Relaxed structures from a DFT study of C on O's site in ZrO2 (Pca21)

They can include metastable forms and reference structures, such as a clean host or a free molecule. Learned potentials proposed many of the starting structures, and made any amorphous part.

A periodic cell (CO127Zr64, charge -2), relaxed in r2SCAN:
192
Lattice="0 10.1442 10.1948 0 10.1442 -10.1948 -10.5722 10.1442 0" pbc="T T T"
O -1.23 10.336 -8.937
O -3.863 15.028 -8.921
O -6.505 15.402 -8.924
O -9.176 20.004 -8.926
O -1.93 13.02 -8.391
O -7.215 18.083 -8.377
Zr -0.169 8.962 -7.676
Zr -2.793 11.331 -7.672
Zr -5.445 14.033 -7.667
Zr -8.094 16.402 -7.652
O -1.423 10.334 -6.382
O -4.07 15.024 -6.374
O -6.712 15.398 -6.375
O -9.362 20.094 -6.369
O -5.99 13.019 -5.863
O -0.71 7.955 -5.824
O -3.34 12.339 -5.826
O -0.696 13.034 -5.826
O -8.634 17.41 -5.831
O -3.36 17.407 -5.826
O -5.994 18.073 -5.824
O -8.608 22.447 -5.752
Zr -2.474 8.968 -5.108
Zr -5.117 11.347 -5.106
Zr -7.768 14.027 -5.114
Zr -2.475 14.044 -5.106
Zr -10.402 16.407 -5.096
Zr -5.124 16.381 -5.096
Zr -7.751 19.098 -5.093
Zr -10.41 21.48 -5.105
O -1.202 5.245 -3.822
O -3.853 9.958 -3.823
O -6.487 10.305 -3.849
O -1.214 10.328 -3.83
O -9.123 15.028 -3.812
O -3.855 15.027 -3.817
O -6.5 15.379 -3.821
O -1.21 15.394 -3.813
O -9.143 20.096 -3.823
O -3.854 20.099 -3.819
O -6.502 20.47 -3.802
O -9.145 25.166 -3.815
O -7.192 12.98 -3.361
O -1.939 7.95 -3.282
O -4.585 12.335 -3.268
O -1.932 13.022 -3.285
O -9.87 17.412 -3.285
O -4.583 17.402 -3.278
O -7.223 18.079 -3.268
O -1.94 18.076 -3.288
O -9.878 22.468 -3.259
O -7.233 23.182 -3.247
Zr -0.145 3.861 -2.55
Zr -2.8 6.25 -2.556
Zr -5.447 8.962 -2.557
Zr -0.161 8.957 -2.564
Zr -8.102 11.305 -2.624
Zr -2.815 11.337 -2.562
Zr -0.165 14.031 -2.555
Zr -8.098 21.473 -2.562
Zr -5.514 14.021 -2.496
Zr -8.082 16.361 -2.503
Zr -2.82 16.392 -2.548
Zr -5.457 19.091 -2.545
O -1.456 5.26 -1.274
O -4.081 9.962 -1.273
O -6.723 10.329 -1.297
O -1.441 10.341 -1.279
O -4.083 15.007 -1.259
O -9.432 15.064 -1.254
O -6.711 15.42 -1.263
O -1.438 15.394 -1.272
O -9.369 20.115 -1.283
O -4.098 20.1 -1.27
O -6.729 20.479 -1.271
O -9.364 25.166 -1.271
O -8.724 12.403 -1.016
O -0.815 2.822 -0.856
O -3.36 7.269 -0.735
O -5.998 7.946 -0.74
O -0.725 7.975 -0.738
O -3.37 12.343 -0.744
O -6.081 12.988 -0.703
O -0.719 13.026 -0.732
O -8.66 17.447 -0.743
O -3.375 17.394 -0.733
O -6.002 18.102 -0.713
O -0.716 18.076 -0.726
O -8.644 22.482 -0.73
O -3.382 22.479 -0.735
O -6.003 23.173 -0.728
O -8.635 27.529 -0.714
Zr -2.479 3.882 -0.015
Zr -5.127 6.257 -0.004
Zr -7.771 8.958 -0.026
Zr -2.493 8.967 -0.014
Zr -5.142 11.339 -0.003
Zr -10.358 11.371 -0.006
Zr -2.489 14.029 -0.006
Zr -10.423 16.426 -0.001
Zr -5.182 16.356 -0.007
Zr -7.774 19.114 -0.011
Zr -2.499 19.094 -0.021
Zr -10.416 21.476 -0.017
Zr -5.132 21.474 -0.015
Zr -7.77 24.179 -0.015
Zr -10.413 26.539 -0.004
Zr -7.982 13.777 0.294
O -1.224 5.267 1.262
O -3.867 9.947 1.277
O -6.516 10.311 1.26
O -1.226 10.338 1.264
O -3.853 15.036 1.282
O -9.125 15.207 1.291
O -6.504 15.366 1.316
O -1.221 15.404 1.272
O -9.148 20.121 1.257
O -3.865 20.098 1.271
O -6.499 20.484 1.273
O -9.142 25.164 1.277
C -9.569 12.557 1.54
O -4.579 7.261 1.819
O -1.942 7.956 1.814
O -4.511 12.345 1.794
O -1.918 13.026 1.806
O -4.589 17.4 1.832
O -9.857 17.466 1.834
O -7.214 18.123 1.818
O -1.941 18.101 1.817
O -9.862 22.484 1.806
O -4.573 22.479 1.814
O -7.215 23.17 1.802
O -9.883 27.518 1.84
O -7.016 12.938 1.925
Zr -0.114 3.88 2.513
Zr -2.802 6.253 2.54
Zr -5.454 8.962 2.549
Zr -0.169 8.973 2.537
Zr -8.157 11.307 2.544
Zr -2.804 11.327 2.532
Zr -0.159 14.039 2.534
Zr -2.802 16.41 2.543
Zr -5.433 19.114 2.535
Zr -8.085 21.475 2.525
Zr -5.395 14.04 2.564
Zr -8.056 16.44 2.569
O -4.052 9.95 3.821
O -1.429 10.33 3.818
O -9.326 15.033 3.838
O -4.037 15.049 3.843
O -6.686 15.413 3.846
O -1.417 15.413 3.82
O -9.343 20.097 3.798
O -4.065 20.11 3.824
O -6.705 20.48 3.813
O -9.357 25.172 3.832
O -1.445 5.304 3.856
O -6.665 10.308 3.857
O -0.719 13.019 4.326
O -8.637 22.48 4.327
O -0.702 7.962 4.374
O -3.355 12.339 4.351
O -5.951 13.056 4.442
O -8.637 17.409 4.396
O -3.353 17.422 4.368
O -5.994 18.093 4.358
Zr -2.482 8.954 5.09
Zr -5.122 11.317 5.093
Zr -7.754 14.03 5.095
Zr -2.469 14.032 5.082
Zr -10.414 16.394 5.091
Zr -5.118 16.402 5.099
Zr -7.757 19.108 5.075
Zr -10.418 21.466 5.053
O -9.16 20.08 6.334
O -1.212 10.323 6.356
O -3.853 15.028 6.378
O -6.5 15.41 6.384
O -9.869 22.488 6.799
O -4.588 12.325 6.933
O -1.946 13.011 6.864
O -9.873 17.392 6.936
O -4.581 17.408 6.918
O -7.225 18.097 6.915
Zr -0.173 8.958 7.639
Zr -2.796 11.331 7.643
Zr -5.447 14.027 7.637
Zr -8.096 16.4 7.639
O -1.482 10.256 8.879
O -4.082 15.032 8.922
O -6.718 15.403 8.923
O -9.331 20.07 8.893

A periodic cell (CO127Zr64), relaxed in r2SCAN:
192
Lattice="0 10.1442 10.1948 0 10.1442 -10.1948 -10.5722 10.1442 0" pbc="T T T"
O -1.189 10.354 -8.93
O -3.84 15.018 -8.92
O -6.491 15.409 -8.924
O -9.176 19.998 -8.918
O -1.786 12.978 -8.423
O -7.221 18.104 -8.362
Zr -0.184 8.938 -7.674
Zr -2.772 11.327 -7.667
Zr -5.434 14.038 -7.663
Zr -8.086 16.394 -7.653
O -1.413 10.331 -6.377
O -4.057 15.03 -6.371
O -6.707 15.39 -6.376
O -9.365 20.046 -6.356
O -6.664 20.404 -6.303
O -0.722 7.938 -5.839
O -3.328 12.346 -5.836
O -5.982 13.021 -5.849
O -0.69 13.053 -5.822
O -8.625 17.383 -5.81
O -3.358 17.421 -5.831
O -5.991 18.056 -5.826
O -8.587 22.388 -5.701
Zr -2.47 8.969 -5.104
Zr -5.109 11.341 -5.115
Zr -7.762 14.028 -5.112
Zr -2.468 14.047 -5.097
Zr -10.409 16.397 -5.111
Zr -5.112 16.382 -5.097
Zr -10.402 21.496 -5.102
Zr -7.754 19.057 -5.05
O -1.208 5.255 -3.826
O -3.853 9.965 -3.826
O -6.488 10.323 -3.845
O -1.214 10.336 -3.827
O -9.136 15.03 -3.827
O -3.854 15.027 -3.808
O -6.498 15.401 -3.816
O -1.212 15.407 -3.809
O -9.143 20.093 -3.814
O -3.851 20.11 -3.819
O -6.49 20.469 -3.792
O -9.148 25.168 -3.822
O -1.931 7.959 -3.28
O -4.582 12.34 -3.271
O -7.195 13.017 -3.32
O -1.935 13.031 -3.273
O -9.863 17.42 -3.296
O -4.574 17.412 -3.278
O -7.205 18.092 -3.259
O -1.932 18.096 -3.279
O -7.211 23.178 -3.269
O -9.879 22.472 -3.247
Zr -0.158 3.866 -2.577
Zr -2.793 6.26 -2.557
Zr -5.44 8.97 -2.56
Zr -0.158 8.976 -2.561
Zr -8.085 11.316 -2.617
Zr -2.806 11.336 -2.558
Zr -8.101 16.401 -2.562
Zr -8.09 21.477 -2.564
Zr -5.466 14.031 -2.532
Zr -0.162 14.038 -2.549
Zr -2.81 16.411 -2.546
Zr -5.431 19.105 -2.535
O -1.426 5.267 -1.277
O -4.069 9.964 -1.279
O -6.706 10.334 -1.288
O -1.431 10.355 -1.281
O -4.09 15.035 -1.254
O -9.392 15.056 -1.282
O -6.743 15.427 -1.268
O -1.433 15.407 -1.268
O -9.358 20.119 -1.279
O -4.08 20.119 -1.269
O -6.716 20.483 -1.266
O -9.353 25.175 -1.276
O -8.638 12.378 -0.93
O -0.74 2.849 -0.815
O -8.658 17.446 -0.764
O -3.349 7.272 -0.731
O -5.988 7.955 -0.728
O -0.72 7.998 -0.728
O -3.381 12.347 -0.723
O -6.052 13.034 -0.695
O -0.718 13.04 -0.714
O -3.368 17.412 -0.723
O -5.992 18.098 -0.717
O -0.703 18.087 -0.722
O -8.635 22.49 -0.73
O -3.355 22.492 -0.741
O -5.985 23.178 -0.734
O -8.631 27.542 -0.724
Zr -2.453 3.888 -0.023
Zr -5.112 6.251 -0.016
Zr -7.757 8.943 -0.032
Zr -2.491 8.984 -0.012
Zr -5.151 11.342 -0.025
Zr -10.284 11.409 0.037
Zr -2.488 14.04 -0.007
Zr -7.895 14.055 -0.045
Zr -5.146 16.388 0.012
Zr -10.42 16.455 -0.004
Zr -7.768 19.117 -0.016
Zr -2.473 19.117 -0.03
Zr -10.409 21.483 -0.016
Zr -5.118 21.487 -0.005
Zr -7.758 24.182 -0.016
Zr -10.406 26.537 -0.005
O -9.125 15.228 1.245
O -1.23 5.301 1.265
O -3.883 9.98 1.274
O -6.525 10.332 1.286
O -1.232 10.357 1.263
O -3.837 15.046 1.293
O -6.494 15.267 1.287
O -1.212 15.404 1.274
O -9.138 20.124 1.263
O -3.842 20.102 1.274
O -6.485 20.478 1.277
O -9.132 25.163 1.271
C -9.352 12.632 1.672
O -4.576 7.256 1.813
O -1.952 7.982 1.822
O -4.706 12.354 1.819
O -7.843 12.976 1.784
O -1.974 13.035 1.824
O -4.594 17.387 1.839
O -9.869 17.478 1.832
O -7.198 18.086 1.792
O -1.942 18.109 1.809
O -9.868 22.485 1.818
O -4.523 22.497 1.81
O -7.195 23.165 1.801
O -9.875 27.511 1.844
Zr -0.149 3.963 2.537
Zr -2.801 6.271 2.539
Zr -0.174 8.994 2.535
Zr -2.833 11.337 2.538
Zr -0.164 14.034 2.535
Zr -2.788 16.421 2.546
Zr -5.431 19.117 2.536
Zr -8.081 21.48 2.53
Zr -5.433 8.938 2.555
Zr -8.098 11.088 2.609
Zr -5.378 14.091 2.607
Zr -8.074 16.433 2.564
O -4.065 9.962 3.828
O -1.449 10.355 3.81
O -9.331 15.037 3.831
O -4.063 15.05 3.832
O -6.693 15.408 3.829
O -1.43 15.404 3.822
O -9.349 20.107 3.807
O -4.054 20.112 3.816
O -6.703 20.477 3.811
O -9.36 25.166 3.817
O -1.432 5.318 3.855
O -3.39 12.368 4.333
O -6.031 12.998 4.302
O -0.718 13.025 4.347
O -8.628 22.48 4.345
O -0.701 7.983 4.379
O -8.637 17.414 4.384
O -3.356 17.419 4.371
O -5.997 18.104 4.357
Zr -2.476 8.963 5.091
Zr -5.125 11.32 5.099
Zr -7.777 14.008 5.088
Zr -2.47 14.032 5.09
Zr -10.412 16.418 5.106
Zr -5.131 16.427 5.109
Zr -7.762 19.114 5.081
Zr -10.413 21.473 5.063
O -1.208 10.336 6.356
O -3.852 15.041 6.367
O -6.501 15.398 6.367
O -9.155 20.085 6.353
O -9.852 22.488 6.834
O -4.575 12.349 6.895
O -1.931 13.02 6.88
O -9.864 17.403 6.935
O -4.577 17.411 6.923
O -7.214 18.099 6.915
Zr -0.165 8.976 7.649
Zr -2.788 11.329 7.643
Zr -5.438 14.038 7.635
Zr -8.091 16.396 7.629
O -1.461 10.281 8.878
O -4.058 15.034 8.916
O -6.704 15.411 8.915
O -9.335 20.119 8.916

A periodic cell (CO127Zr64, charge +2), relaxed in r2SCAN:
192
Lattice="0 10.1442 10.1948 0 10.1442 -10.1948 -10.5722 10.1442 0" pbc="T T T"
O -1.201 10.377 -8.93
O -3.877 15.027 -8.91
O -6.513 15.432 -8.913
O -1.768 13.038 -8.397
O -7.251 18.151 -8.339
Zr -2.77 11.357 -7.655
Zr -5.448 14.051 -7.65
Zr -0.164 8.987 -7.637
Zr -8.091 16.409 -7.637
C -9.956 22.55 -6.784
O -1.422 10.298 -6.361
O -4.077 15.051 -6.355
O -6.706 15.405 -6.369
O -9.227 19.928 -6.327
O -0.448 12.973 -5.984
O -8.734 22.595 -5.889
O -0.692 7.959 -5.812
O -3.263 12.371 -5.837
O -5.968 13.036 -5.816
O -8.6 17.33 -5.759
O -3.36 17.421 -5.821
O -5.98 18.1 -5.835
Zr -2.492 8.946 -5.089
Zr -5.109 11.341 -5.101
Zr -7.763 14.039 -5.106
Zr -10.412 16.394 -5.098
Zr -5.131 16.412 -5.09
Zr -7.727 19.045 -5.077
Zr -10.368 21.261 -5.052
Zr -2.532 14.082 -5.048
O -1.223 5.256 -3.829
O -3.861 9.968 -3.816
O -1.235 10.283 -3.799
O -6.493 10.362 -3.812
O -9.151 15.008 -3.822
O -3.847 15.039 -3.817
O -6.495 15.395 -3.814
O -1.198 15.386 -3.828
O -9.129 20.058 -3.786
O -3.862 20.109 -3.82
O -6.499 20.468 -3.811
O -9.127 25.199 -3.794
O -1.935 7.935 -3.268
O -4.551 12.367 -3.296
O -7.232 13.032 -3.253
O -1.893 13.001 -3.347
O -4.57 17.408 -3.263
O -1.925 18.09 -3.295
O -9.843 22.466 -3.307
O -7.211 23.173 -3.311
O -9.872 17.382 -3.24
O -7.2 18.077 -3.248
Zr -0.162 3.895 -2.566
Zr -2.809 6.253 -2.553
Zr -5.453 8.969 -2.55
Zr -2.801 11.329 -2.554
Zr -0.136 14.013 -2.552
Zr -8.091 16.384 -2.554
Zr -0.166 8.932 -2.515
Zr -8.088 11.333 -2.548
Zr -5.458 14.031 -2.538
Zr -2.795 16.419 -2.535
Zr -5.441 19.109 -2.535
Zr -8.082 21.485 -2.539
O -1.419 5.245 -1.291
O -4.08 9.97 -1.269
O -6.73 10.338 -1.255
O -1.438 10.333 -1.263
O -9.347 15.024 -1.276
O -4.078 15.04 -1.274
O -6.714 15.409 -1.263
O -1.426 15.402 -1.277
O -9.357 20.111 -1.257
O -4.061 20.112 -1.262
O -6.705 20.486 -1.26
O -9.358 25.189 -1.26
O -0.724 13.019 -0.751
O -0.697 2.889 -0.709
O -3.361 7.269 -0.718
O -6.021 7.965 -0.714
O -0.726 7.964 -0.702
O -8.697 12.318 -0.651
O -3.372 12.355 -0.745
O -6.031 13.024 -0.727
O -8.639 17.415 -0.717
O -3.355 17.409 -0.718
O -5.989 18.109 -0.705
O -0.718 18.111 -0.739
O -8.643 22.502 -0.739
O -3.338 22.491 -0.731
O -5.996 23.176 -0.727
O -8.637 27.564 -0.709
Zr -10.488 11.255 -0.148
Zr -2.481 3.905 -0.009
Zr -5.132 6.257 -0.017
Zr -7.773 8.971 0.016
Zr -2.499 8.976 0.007
Zr -5.128 11.338 -0.008
Zr -7.783 14.028 -0.012
Zr -2.488 14.044 -0.01
Zr -10.403 16.42 -0.043
Zr -5.14 16.399 0.004
Zr -7.76 19.121 0
Zr -2.494 19.094 0.007
Zr -10.413 21.479 -0.002
Zr -5.111 21.486 0.005
Zr -7.774 24.189 0.009
Zr -10.417 26.558 -0.003
O -1.312 5.401 1.223
O -3.87 9.983 1.278
O -9.196 10.162 1.272
O -6.503 10.335 1.288
O -1.217 10.353 1.277
O -9.203 15.004 1.274
O -3.877 15.034 1.273
O -6.538 15.388 1.285
O -1.223 15.42 1.273
O -9.143 20.109 1.284
O -3.84 20.122 1.288
O -6.489 20.493 1.285
O -9.152 25.201 1.283
O -4.598 7.278 1.808
O -4.61 12.349 1.822
O -7.323 13.003 1.83
O -1.945 13.04 1.815
O -9.882 17.393 1.831
O -4.578 17.418 1.822
O -7.219 18.119 1.836
O -1.925 18.117 1.826
O -9.853 22.499 1.813
O -4.51 22.515 1.821
O -7.201 23.18 1.825
O -9.844 27.612 1.81
O -1.968 8.017 1.866
Zr -0.23 4.173 2.54
Zr -2.857 6.31 2.533
Zr -5.432 8.976 2.544
Zr -0.163 8.981 2.543
Zr -2.806 11.348 2.547
Zr -0.164 14.042 2.541
Zr -8.095 16.439 2.544
Zr -2.808 16.401 2.531
Zr -8.09 21.483 2.549
Zr -8.025 11.258 2.585
Zr -5.47 14.036 2.551
Zr -5.432 19.127 2.552
O -1.446 5.267 3.836
O -4.07 9.972 3.829
O -6.686 10.35 3.846
O -1.427 10.351 3.822
O -4.082 15.029 3.816
O -1.432 15.411 3.818
O -6.7 15.454 3.834
O -9.357 20.123 3.825
O -4.05 20.139 3.824
O -6.7 20.5 3.829
O -9.36 25.168 3.819
O -9.344 15.114 3.854
O -0.706 7.975 4.38
O -3.376 12.351 4.37
O -6.064 13.021 4.355
O -0.713 13.033 4.37
O -8.624 17.448 4.375
O -3.347 17.404 4.361
O -5.972 18.135 4.385
O -8.632 22.486 4.385
Zr -2.489 8.982 5.08
Zr -5.126 11.342 5.104
Zr -2.483 14.047 5.086
Zr -7.729 14.155 5.126
Zr -5.108 16.429 5.088
Zr -10.396 16.459 5.134
Zr -7.754 19.136 5.091
Zr -10.413 21.485 5.095
O -1.226 10.335 6.364
O -3.866 15.036 6.372
O -6.497 15.427 6.381
O -9.141 20.111 6.372
O -4.578 12.343 6.92
O -1.933 13.029 6.914
O -9.851 17.415 6.933
O -4.576 17.42 6.922
O -7.221 18.119 6.926
O -9.877 22.455 6.964
Zr -0.175 8.955 7.606
Zr -2.821 11.346 7.623
Zr -5.447 14.035 7.649
Zr -8.077 16.429 7.675
O -1.426 10.329 8.897
O -4.067 15.031 8.926
O -6.709 15.404 8.927
O -9.364 20.069 8.903

A periodic cell (CO127Zr64, charge +4), relaxed in r2SCAN:
192
Lattice="0 10.1442 10.1948 0 10.1442 -10.1948 -10.5722 10.1442 0" pbc="T T T"
O -1.188 10.386 -8.897
O -3.875 15.02 -8.9
O -6.519 15.44 -8.907
O -1.711 13.029 -8.385
O -7.261 18.178 -8.326
Zr -0.168 8.98 -7.613
Zr -2.787 11.348 -7.644
Zr -5.455 14.054 -7.646
Zr -8.097 16.418 -7.643
C -9.717 22.955 -6.612
O -6.725 15.42 -6.361
O -1.419 10.363 -6.296
O -4.099 15.066 -6.34
O -9.308 20.148 -6.344
O -0.288 12.897 -5.969
O -3.249 12.392 -5.851
O -8.721 22.538 -5.874
O -0.689 8.004 -5.786
O -5.967 13.041 -5.812
O -8.651 17.41 -5.803
O -3.371 17.417 -5.809
O -5.995 18.11 -5.825
Zr -2.513 8.935 -5.073
Zr -5.115 11.345 -5.093
Zr -7.769 14.035 -5.107
Zr -10.426 16.393 -5.097
Zr -5.156 16.424 -5.076
Zr -7.741 19.064 -5.086
Zr -2.591 14.103 -5.02
Zr -10.458 21.19 -4.864
O -1.226 5.251 -3.832
O -3.855 9.983 -3.805
O -6.494 10.357 -3.81
O -9.155 15.019 -3.838
O -3.872 15.052 -3.792
O -6.509 15.397 -3.809
O -1.217 15.375 -3.832
O -9.15 20.036 -3.771
O -3.872 20.108 -3.816
O -6.52 20.485 -3.809
O -9.134 25.182 -3.795
O -1.246 10.222 -3.709
O -1.855 12.942 -3.413
O -1.936 7.913 -3.26
O -4.54 12.384 -3.3
O -7.234 13.031 -3.253
O -7.213 18.086 -3.284
O -1.935 18.094 -3.286
O -9.841 22.448 -3.296
O -7.21 23.179 -3.302
O -9.881 17.363 -3.229
O -4.584 17.415 -3.249
Zr -0.165 3.89 -2.572
Zr -8.085 16.383 -2.567
Zr -2.816 6.246 -2.547
Zr -5.461 8.968 -2.544
Zr -8.091 11.331 -2.547
Zr -2.816 11.335 -2.519
Zr -5.468 14.037 -2.532
Zr -0.151 14.027 -2.541
Zr -2.81 16.438 -2.516
Zr -5.45 19.117 -2.535
Zr -8.069 21.49 -2.507
Zr -0.167 8.867 -2.437
O -1.415 5.246 -1.295
O -4.09 9.973 -1.26
O -9.335 15.023 -1.295
O -4.086 15.045 -1.261
O -6.719 15.418 -1.263
O -1.43 15.396 -1.284
O -4.065 20.11 -1.256
O -6.706 20.487 -1.251
O -9.368 25.189 -1.26
O -6.734 10.34 -1.248
O -1.455 10.325 -1.228
O -9.36 20.119 -1.248
O -0.745 13.01 -0.772
O -0.698 2.904 -0.694
O -3.372 7.268 -0.712
O -6.033 7.961 -0.709
O -0.741 7.96 -0.661
O -8.702 12.319 -0.652
O -3.384 12.366 -0.748
O -6.039 13.027 -0.727
O -8.659 17.435 -0.736
O -3.36 17.41 -0.697
O -6.007 18.108 -0.714
O -0.73 18.107 -0.736
O -8.648 22.506 -0.735
O -3.339 22.489 -0.727
O -5.997 23.173 -0.72
O -8.646 27.561 -0.711
Zr -10.491 11.257 -0.155
Zr -10.384 16.417 -0.068
Zr -2.502 3.905 -0.032
Zr -5.137 6.252 -0.017
Zr -7.779 8.96 0.007
Zr -2.52 8.975 0.032
Zr -5.119 11.35 -0.013
Zr -7.784 14.03 -0.035
Zr -2.494 14.055 0
Zr -5.151 16.407 0.01
Zr -7.763 19.128 0.01
Zr -2.495 19.096 0.019
Zr -10.427 21.48 0.011
Zr -5.111 21.482 0.015
Zr -7.779 24.191 0.019
Zr -10.427 26.559 -0.002
O -1.343 5.441 1.196
O -9.23 15.002 1.243
O -3.872 9.991 1.29
O -9.182 10.215 1.278
O -6.476 10.328 1.281
O -1.22 10.351 1.299
O -3.887 15.036 1.28
O -6.554 15.386 1.286
O -1.232 15.426 1.273
O -9.152 20.104 1.293
O -3.844 20.122 1.296
O -6.492 20.491 1.291
O -9.16 25.213 1.284
O -4.605 7.268 1.814
O -4.619 12.352 1.828
O -7.329 13.016 1.83
O -1.947 13.044 1.814
O -9.891 17.365 1.843
O -4.586 17.418 1.833
O -7.226 18.113 1.839
O -9.854 22.506 1.811
O -4.492 22.524 1.822
O -7.199 23.181 1.829
O -9.847 27.638 1.795
O -1.987 8.021 1.895
O -1.931 18.137 1.856
Zr -0.287 4.231 2.424
Zr -7.898 11.234 2.508
Zr -0.166 14.045 2.549
Zr -8.094 16.437 2.539
Zr -2.811 16.402 2.527
Zr -2.881 6.319 2.553
Zr -5.414 8.96 2.557
Zr -0.169 8.973 2.551
Zr -2.802 11.352 2.56
Zr -5.457 14.052 2.553
Zr -5.438 19.129 2.56
Zr -8.096 21.482 2.554
O -1.437 5.201 3.821
O -4.068 9.972 3.839
O -6.68 10.341 3.848
O -1.425 10.345 3.836
O -9.343 15.038 3.837
O -4.072 15.034 3.821
O -1.429 15.43 3.822
O -6.678 15.47 3.837
O -9.358 20.107 3.833
O -4.046 20.145 3.832
O -6.705 20.5 3.836
O -9.362 25.195 3.818
O -0.714 7.947 4.384
O -3.382 12.356 4.378
O -6.084 13.015 4.352
O -0.718 13.037 4.371
O -8.624 17.403 4.385
O -3.342 17.409 4.365
O -5.973 18.142 4.393
O -8.643 22.487 4.38
Zr -2.489 8.981 5.088
Zr -5.115 11.345 5.116
Zr -2.482 14.051 5.092
Zr -10.397 16.445 5.137
Zr -5.095 16.443 5.089
Zr -7.761 19.128 5.094
Zr -10.415 21.481 5.098
Zr -7.659 14.203 5.172
O -1.23 10.332 6.373
O -3.874 15.035 6.379
O -6.496 15.435 6.386
O -9.144 20.106 6.376
O -4.58 12.338 6.929
O -1.938 13.029 6.923
O -9.866 17.4 6.93
O -4.577 17.427 6.918
O -7.23 18.118 6.934
O -9.88 22.452 6.966
Zr -0.178 8.952 7.611
Zr -2.818 11.338 7.627
Zr -5.439 14.024 7.668
Zr -8.087 16.432 7.685
O -1.43 10.329 8.909
O -4.064 15.022 8.935
O -6.71 15.401 8.929
O -9.367 20.062 8.91
